Relaxed structures: RbC2O2

In RbC2O2, every Rb atom was replaced by Na or K. Each began in the structure of RbC2O2, and the atoms and the lattice relaxed within its symmetry.

NaC2O2 (C2/m), relaxed in r2SCAN (our DFT code):
{"group": "C2/m", "cell": {"a": 11.711, "b": 6.238, "c": 3.397, "beta": 95.92}, "sites": [["C", "8j", 0.0601, 0.3825, 0.0872], ["Na", "4i", 0.1909, 0, 0.7046], ["O", "8j", 0.1366, 0.2489, 0.1961]]}

NaC2O2 (C2/m), relaxed in LDA (CP2K) (doubtful: it relaxed to a cell whose proportions differ from the given one's by over 8%):
{"group": "C2/m", "cell": {"a": 11.328, "b": 6.187, "c": 3.309, "beta": 92.68}, "sites": [["C", "8j", 0.0598, 0.3822, 0.0931], ["Na", "4i", 0.1903, 0, 0.7058], ["O", "8j", 0.1372, 0.2485, 0.21]]}

KC2O2 (C2/m), held on the lattice of RbC2O2, relaxed in PBEsol (our DFT code) (doubtful):
{"group": "C2/m", "cell": {"a": 11.131, "b": 6.873, "c": 4.371, "beta": 90.3}, "sites": [["C", "8j", 0.0546, 0.3923, 0.9042], ["K", "4i", 0.1682, 0, 0.3022], ["O", "8j", 0.1209, 0.2627, 0.7919]]}

KC2O2 (C2/m), held on the lattice of RbC2O2, relaxed in r2SCAN (our DFT code) (doubtful: it relaxed to a cell whose proportions differ from the given one's by over 8%):
{"group": "C2/m", "cell": {"a": 10.583, "b": 6.815, "c": 4.543, "beta": 92.64}, "sites": [["C", "8j", 0.0523, 0.3916, 0.8977], ["K", "4i", 0.1584, 0, 0.3007], ["O", "8j", 0.1148, 0.2596, 0.7787]]}

KC2O2 (C2/m), held on the lattice of RbC2O2, relaxed in LDA (CP2K) (doubtful: it relaxed to a cell whose proportions differ from the given one's by over 8%):
{"group": "C2/m", "cell": {"a": 10.174, "b": 6.715, "c": 4.415, "beta": 94.81}, "sites": [["C", "8j", 0.0527, 0.3905, 0.8959], ["K", "4i", 0.1586, 0, 0.3053], ["O", "8j", 0.1162, 0.2558, 0.7752]]}
